Monoclinic HfZrRuN3 from first principles

This crystal was modelled from HfZrNbN3 (P21/m; itself made from ZrN by substitution) by replacing Nb by Ru.

Method
Structure relaxed by PBE in the program VASP. Relaxed separately: the machine-learned potential PET-OMat-S.

Computing times, on virtual CPUs of a shared server
Method | k-points | One run
PBE (VASP) | 5×9×4 | 3.5 min on 2 CPUs
revTPSS (VASP) | 5×9×4 | 4.3 min on 4 CPUs
PET-OMat-S | n/a | under 1 s on 1 CPU
One run is the wall time to compute the 12-atom cell from scratch, at fixed geometry with those k-points, plus any analysis of its bands, orbitals and charges, which differs between methods.

A machine-learned potential finds that this structure, once disturbed, distorts and gains at least 43 meV per atom. The density of states is a broadened average over interpolated bands, and can be 20% or more from the value at the Fermi level itself.

Structure
data_HfZrRuN3
_symmetry_space_group_name_H-M 'P21/m'
_symmetry_Int_Tables_number 11
_cell_length_a 5.532
_cell_length_b 3.235
_cell_length_c 7.748
_cell_angle_alpha 90
_cell_angle_beta 97.51
_cell_angle_gamma 90
loop_
_atom_site_label
_atom_site_fract_x
_atom_site_fract_y
_atom_site_fract_z
N1 0.468 0.25 0.1717
N2 0.2784 0.75 0.4545
N3 0.0763 0.25 0.841
Zr1 0.2477 0.75 0.0141
Ru1 0.1102 0.25 0.291
Hf1 0.3407 0.25 0.6418

Stability
At 0 K, PET-OMat-S finds it unstable, with imaginary vibration at the zone centre (down to 45i cm⁻¹).

Properties
Method | Formation energy (eV/atom) | Volume per atom (Å³) | Bulk modulus (GPa) | Density of states within 0.4 eV of E_F (states/eV per atom)
PBE | −1.062 | 11.45 | n/a | 0.33
PET-OMat-S | −1.108 | 11.50 | 232 | n/a

It has no band gap in PBE, and the states at the Fermi level are mainly Ru d and N p.